Relaxed structures: NiTeSe

Films of NiTeSe with (11-20) faces were cut to different thicknesses. Each has the bulk's composition, and bare surfaces. The in-plane lattice was held at the bulk's, and all atoms relaxed.

NiTeSe (P3m1), relaxed in r2SCAN (VASP):
{"group": "P3m1", "cell": {"a": 3.715, "c": 5.18}, "sites": [["Ni", "1a", 0, 0, 0.9871], ["Se", "1c", "2/3", "1/3", 0.7634], ["Te", "1b", "1/3", "2/3", 0.2495]]}

The (11-20) surface of NiTeSe (P3m1), 3.7 Å film, relaxed in r2SCAN (VASP):
6
Lattice="5.1805 0 0 0 6.4337 0 0 0 14.865" pbc="T T F"
Se 1.481 4.826 6.429
Te 3.597 1.608 6.849
Ni 0.102 0 7.434
Ni 0.102 3.217 7.431
Te 3.597 4.824 8.016
Se 1.481 1.609 8.436

The (11-20) surface of NiTeSe (P3m1), 5.6 Å film, relaxed in r2SCAN (VASP):
9
Lattice="5.1805 0 0 0 6.4337 0 0 0 16.7299" pbc="T T F"
Te 4.249 1.048 6.421
Se 0.943 5.409 6.435
Ni 0.07 3.281 6.94
Se 1.575 2.257 8.365
Te 3.46 4.189 8.365
Ni 5.162 6.245 8.365
Ni 0.07 3.281 9.79
Te 4.249 1.048 10.309
Se 0.943 5.409 10.295

The (11-20) surface of NiTeSe (P3m1), 7.5 Å film, relaxed in r2SCAN (VASP):
12
Lattice="5.1805 0 0 0 6.4337 0 0 0 18.5949" pbc="T T F"
Te 4.29 1.059 6.296
Se 0.949 5.378 6.492
Ni 0.116 3.257 6.83
Te 3.734 4.306 8.407
Ni 0.006 6.423 8.434
Se 1.266 2.095 8.462
Se 1.266 5.312 10.133
Te 3.734 1.089 10.188
Ni 0.006 3.206 10.16
Ni 0.116 0.04 11.765
Se 0.949 2.161 12.103
Te 4.29 4.276 12.299

The (11-20) surface of NiTeSe (P3m1), 7.5 Å film, relaxed in PBEsol (VASP):
12
Lattice="4.904 0 0 0 6.4013 0 0 0 18.5949" pbc="T T F"
Te 3.948 1.061 6.38
Se 0.973 5.349 6.522
Ni 0.114 3.239 6.795
Se 1.255 2.079 8.446
Te 3.493 4.288 8.406
Ni 0.025 6.388 8.445
Se 1.255 5.28 10.149
Te 3.493 1.087 10.189
Ni 0.025 3.187 10.15
Ni 0.114 0.039 11.8
Se 0.973 2.149 12.073
Te 3.948 4.261 12.215

The (11-20) surface of NiTeSe (P3m1), 9.3 Å film, relaxed in r2SCAN (VASP):
15
Lattice="5.1805 0 0 0 6.4337 0 0 0 20.4599" pbc="T T F"
Te 4.267 1.132 6.351
Se 1.052 5.344 6.545
Ni 0.162 3.276 6.854
Te 3.746 4.316 8.364
Ni 0.012 6.415 8.421
Se 1.259 2.072 8.479
Te 3.799 1.082 10.23
Ni 5.161 3.196 10.23
Se 1.126 5.301 10.23
Se 1.259 2.072 11.981
Ni 0.012 6.415 12.039
Te 3.746 4.316 12.096
Ni 0.162 3.276 13.606
Se 1.052 5.344 13.915
Te 4.267 1.132 14.109
